Relaxed structures: Sr3Ir4Sn4

One point defect at a time was put into Sr3Ir4Sn4: Sr vacancy; Sn-on-Sr antisite; Sn vacancy. The perfect cell has 33 atoms. Its lattice was held, and the atoms relaxed.

Sr3Ir4Sn4 (I-42m), relaxed in r2SCAN:
{"group": "I-42m", "cell": {"a": 8.113, "c": 8.113}, "sites": [["Ir", "8i", 0.1247, 0.1247, 0.1248], ["Sn", "8i", 0.1927, 0.1927, 0.8074], ["Sr", "2b", 0, 0, 0.5], ["Sr", "4c", 0, 0.5, 0]]}

Sr3Ir4Sn4 (I-42m), relaxed in PBEsol:
{"group": "I-42m", "cell": {"a": 8.066, "c": 8.066}, "sites": [["Ir", "8i", 0.1236, 0.1236, 0.1237], ["Sn", "8i", 0.1939, 0.1939, 0.8062], ["Sr", "2b", 0, 0, 0.5], ["Sr", "4c", 0, 0.5, 0]]}

A neutral Sr vacancy in Sr3Ir4Sn4 (I-42m), 33-atom cell, relaxed in r2SCAN:
{"group": "I222", "cell": {"a": 8.113, "b": 8.113, "c": 24.34}, "sites": [["Ir", "8k", 0.1234, 0.1253, 0.7079], ["Ir", "8k", 0.1262, 0.124, 0.3752], ["Ir", "8k", 0.1274, 0.1165, 0.0427], ["Sn", "8k", 0.1819, 0.2142, 0.9402], ["Sn", "8k", 0.1895, 0.1966, 0.602], ["Sn", "8k", 0.1961, 0.1903, 0.2691], ["Sr", "2b", 0, 0.5, 0.5], ["Sr", "2c", 0, 0, 0.5], ["Sr", "4i", 0, 0, 0.1649], ["Sr", "4j", 0, 0.5, 0.1597], ["Sr", "4j", 0, 0.5, 0.3309]]}

A neutral Sr vacancy in Sr3Ir4Sn4 (I-42m), 33-atom cell, relaxed in PBEsol:
{"group": "I222", "cell": {"a": 8.066, "b": 8.066, "c": 24.199}, "sites": [["Ir", "8k", 0.1224, 0.1242, 0.7075], ["Ir", "8k", 0.1251, 0.123, 0.3749], ["Ir", "8k", 0.1265, 0.1152, 0.0424], ["Sn", "8k", 0.1825, 0.2165, 0.9399], ["Sn", "8k", 0.1912, 0.1971, 0.6015], ["Sn", "8k", 0.1967, 0.1918, 0.2687], ["Sr", "2b", 0, 0.5, 0.5], ["Sr", "2c", 0, 0, 0.5], ["Sr", "4i", 0, 0, 0.1648], ["Sr", "4j", 0, 0.5, 0.1607], ["Sr", "4j", 0, 0.5, 0.3315]]}

A neutral Sn-on-Sr antisite in Sr3Ir4Sn4 (I-42m), 33-atom cell, relaxed in r2SCAN:
{"group": "I222", "cell": {"a": 8.113, "b": 8.113, "c": 24.34}, "sites": [["Ir", "8k", 0.1245, 0.3753, 0.7914], ["Ir", "8k", 0.1247, 0.3735, 0.4583], ["Ir", "8k", 0.1251, 0.3741, 0.1254], ["Sn", "2c", 0, 0, 0.5], ["Sn", "8k", 0.1875, 0.3037, 0.8968], ["Sn", "8k", 0.1914, 0.3021, 0.5634], ["Sn", "8k", 0.1962, 0.3103, 0.231], ["Sr", "2a", 0, 0, 0], ["Sr", "2d", 0, 0.5, 0], ["Sr", "4i", 0, 0, 0.1717], ["Sr", "4i", 0, 0, 0.3411], ["Sr", "4j", 0, 0.5, 0.3336]]}

A neutral Sn-on-Sr antisite in Sr3Ir4Sn4 (I-42m), 33-atom cell, relaxed in PBEsol:
{"group": "I222", "cell": {"a": 8.066, "b": 8.066, "c": 24.199}, "sites": [["Ir", "8k", 0.1232, 0.3763, 0.7919], ["Ir", "8k", 0.1235, 0.3753, 0.4586], ["Ir", "8k", 0.124, 0.3757, 0.1258], ["Sn", "2c", 0, 0, 0.5], ["Sn", "8k", 0.1891, 0.3026, 0.8974], ["Sn", "8k", 0.1924, 0.3005, 0.5637], ["Sn", "8k", 0.1972, 0.309, 0.2314], ["Sr", "2a", 0, 0, 0], ["Sr", "2d", 0, 0.5, 0], ["Sr", "4i", 0, 0, 0.1713], ["Sr", "4i", 0, 0, 0.3407], ["Sr", "4j", 0, 0.5, 0.3337]]}

A neutral Sn vacancy in Sr3Ir4Sn4 (I-42m), 33-atom cell, relaxed in r2SCAN:
32
Lattice="8.1134 0 0 0 0 -8.1134 -4.0567 12.1701 -4.0567" pbc="T T T"
Ir -3.038 11.166 -11.148
Sn 2.475 10.73 -10.589
Sn 1.558 6.679 -9.671
Sn -1.548 9.772 -9.603
Ir -1.04 7.149 -9.078
Ir 1.007 9.193 -9.12
Sr 0.258 4.079 -8.372
Sr -3.79 12.057 -8.078
Sr 4.04 8.06 -7.984
Sr 4.539 3.624 -7.707
Ir 7.116 1.087 -7.116
Ir 0.965 7.149 -7.073
Ir -1.046 9.103 -7.067
Sn 1.59 1.584 -6.552
Sn 1.49 9.772 -6.566
Sn -1.583 6.457 -6.531
Sn 2.4 5.617 -5.637
Sn -2.561 10.482 -5.553
Ir 3.035 11.166 -5.075
Ir 2.935 3.15 -4.957
Ir 4.927 5.18 -4.927
Sr 4.552 0.482 -4.552
Sr -0.406 3.624 -4.539
Sr -0.036 12.057 -4.324
Sr -0.129 8.06 -4.04
Sr 3.921 8.082 -3.921
Ir 2.968 5.096 -2.968
Ir 4.957 3.15 -2.935
Sn 2.467 2.441 -2.467
Sn 5.637 5.617 -2.4
Sn 6.552 1.584 -1.59
Ir 1.01 0.959 -1.01

A neutral Sn vacancy in Sr3Ir4Sn4 (I-42m), 33-atom cell, relaxed in PBEsol:
32
Lattice="8.0665 0 0 0 0 -8.0665 -4.0332 12.0997 -4.0332" pbc="T T T"
Ir -3.04 11.119 -11.087
Sn 2.449 10.652 -10.515
Sn 1.56 6.627 -9.627
Sn -1.554 9.726 -9.557
Ir 0.987 9.127 -9.053
Ir -1.024 7.115 -9.023
Sr 0.247 4.056 -8.314
Sr -3.786 11.992 -8.032
Sr 4.018 8.021 -7.945
Sr 4.51 3.603 -7.672
Ir 7.064 1.088 -7.064
Ir 0.957 7.115 -7.042
Ir -1.033 9.045 -7.033
Sn 1.591 1.585 -6.504
Sn -1.58 6.412 -6.486
Sn 1.491 9.726 -6.513
Sn 2.381 5.587 -5.611
Sn -2.538 10.424 -5.529
Ir 3.02 11.119 -5.027
Ir 2.96 3.128 -4.931
Ir 4.903 5.116 -4.903
Sr 4.513 0.455 -4.513
Sr -0.395 3.603 -4.51
Sr -0.035 11.992 -4.281
Sr -0.121 8.021 -4.018
Sr 3.908 8.033 -3.908
Ir 4.931 3.128 -2.96
Ir 2.964 5.057 -2.964
Sn 2.446 2.424 -2.446
Sn 5.611 5.587 -2.381
Sn 6.504 1.585 -1.591
Ir 0.992 0.957 -0.992
